Relaxed structures: Ge8S3Te5

In Ge8S3Te5, one Te atom in 10 (site 1 of 5) was replaced by Se or Sb. All runs used one cell of 32 atoms, in which the atoms and the lattice relaxed.

Se substituting for Te (site 1 of 5) in Ge8S3Te5 (Pm), 1 in 10, relaxed in PBEsol (GPAW):
32
Lattice="-4.1612 4.014 -0.0648 -4.1612 -4.014 -0.0648 2.9248 0 22.7256" pbc="T T T"
Te -5.852 -2.007 -0.009
Te -5.846 2.007 0.014
Ge -8.032 0.003 0.209
Ge -3.871 -0.003 0.273
S -3.825 -0.007 2.76
S 0.337 0.007 2.825
Ge -2.28 -2.007 2.986
Ge -2.263 2.007 2.972
S -2.251 -2.007 5.641
S -2.239 2.007 5.567
Ge -4.764 0.005 5.655
Ge -0.603 -0.005 5.72
S -4.505 -0.011 8.102
Ge -2.877 -2.007 8.239
S -0.344 0.011 8.167
Ge -2.87 2.007 8.167
Se -2.614 -2.007 11.029
Ge -4.963 0.115 11.05
Te -2.666 2.007 11.013
Ge -0.801 -0.115 11.115
Ge -2.88 -2.007 13.921
Te -4.828 0.003 13.857
Te -0.667 -0.003 13.922
Ge -2.865 2.007 13.989
Te -2.807 -2.007 16.801
Te -2.796 2.007 16.848
Ge -5.02 0.01 16.941
Ge -0.858 -0.01 17.006
Te -4.957 0.001 19.766
Te -0.796 -0.001 19.831
Ge -3.019 -2.007 19.853
Ge -3.015 2.007 19.864

Sb substituting for Te (site 1 of 5) in Ge8S3Te5 (Pm), 1 in 10, relaxed in PBEsol (GPAW):
32
Lattice="-4.1668 4.0086 -0.0344 -4.1668 -4.0086 -0.0344 2.7695 0 22.8867" pbc="T T T"
Te -5.783 -2.004 0.035
Te -5.786 2.004 0.047
Ge -7.955 0.003 0.264
Ge -3.788 -0.003 0.299
S -7.924 -0.007 2.728
S -3.757 0.007 2.762
Ge -2.209 -2.004 3.027
Ge -2.226 2.004 3.015
S -2.262 -2.004 5.588
S -2.318 2.004 5.628
Ge -4.823 0.005 5.701
Ge -0.656 -0.005 5.735
S -4.586 0.004 8.126
S -0.419 -0.004 8.16
Ge -2.965 2.004 8.217
Ge -2.992 -2.004 8.268
Sb -2.923 -2.004 11.123
Te -2.838 2.004 11.136
Ge -5.099 -0.015 11.258
Ge -0.932 0.015 11.293
Te -5.006 -0.01 14.031
Ge -3.02 -2.004 14.084
Te -0.839 0.01 14.066
Ge -3.02 2.004 14.169
Te -2.931 -2.004 16.983
Te -2.931 2.004 17.021
Ge -5.132 0.004 17.17
Ge -0.965 -0.004 17.204
Te -5.075 -0.002 19.972
Te -0.908 0.002 20.007
Ge -3.121 -2.004 20.054
Ge -3.127 2.004 20.109
